Os2PO5 (I41/amd)

Os2PO5 was modelled from Fe2PO5 (C2/c) by replacing Fe by Os.

Method
The geometry is from r2SCAN (VASP, 520 eV cutoff) under symmetry constraints. Values from PBEsol (VASP) follow a separate relaxation.

Computing times, on virtual CPUs of a shared Intel Xeon server
Method | k-points | One run
r2SCAN (VASP) | 6×6×6 | 3.5 min on 2 CPUs
PBEsol (VASP) | 6×6×6 | 3.1 min on 1 CPU
rSCAN (VASP) | 6×6×6 | 1.9 min on 6 CPUs
SCAN+rVV10 (VASP) | 6×6×6 | 2.4 min on 6 CPUs
HSE06 (VASP) | 6×6×6 | 33 min on 16 CPUs
One run is the wall time to compute the 16-atom cell from scratch, at fixed geometry with those k-points, plus any analysis of its bands, orbitals and charges, which differs between methods. HSE06 (VASP) takes its exact exchange from every second k-point along each axis.

The formation energy's elemental references include orthorhombic P. Optical values are for the mean permittivity over polarisations, from direct transitions, broadened by 0.1 eV or more, and lack excitons, local fields and phonons. They have a k-mesh of their own (8×8×8), which can leave them a few per cent off. Free electrons have Gaussian fillings of 0.2 eV here, and an assumed damping of 0.1 eV. In tests on known metals, the reflectance of orange or red light was typically 5 points off, but up to 30 in coloured ones such as copper and gold.

Structure
The crystal is tetragonal (I41/amd). Its primitive cell in extended XYZ format, in Å:
16
Lattice="3.8367 -3.8368 -0.0133 3.8367 3.8368 -0.0133 -3.8146 0 6.3978" pbc="T T T"
O 2.883 2.878 1.586
O 0.976 -2.878 4.785
O 3.791 -1.87 0.756
O 0.068 1.87 5.615
O 1.975 -1.87 2.416
O 1.883 1.87 3.955
O 3.796 -0.049 2.41
O 0.062 0.049 3.961
O 1.97 -0.049 0.763
O 1.889 0.049 5.609
P 2.883 -0.959 1.586
P 0.976 0.959 4.785
Os 0 0 0
Os -1.907 0 3.199
Os 1.918 1.918 -0.007
Os 0.011 -1.918 3.192

Stability
At 0 K, the machine-learned potential CHGNet 0.3.0 finds it unstable, with imaginary vibration at the zone centre (down to 142i cm⁻¹).

Properties
Property | Method and value
Formation energy (eV/atom) | r2SCAN gives −1.064, PBEsol gives −0.920
Volume per atom (Å³) | r2SCAN gives 11.75, PBEsol gives 11.60
Reflectance at 589 nm (%) | r2SCAN gives 20.5, PBEsol gives 28.8
Refractive index at 589 nm | r2SCAN gives 2.51, PBEsol gives 2.72

It has no band gap in r2SCAN, and the states at the Fermi level are mainly Os d. It has none in HSE06 either. With 8×8×8 k-points in place of 6×6×6, r2SCAN gives a reflectance at 589 nm of 17.7% and a refractive index at 589 nm of 2.27.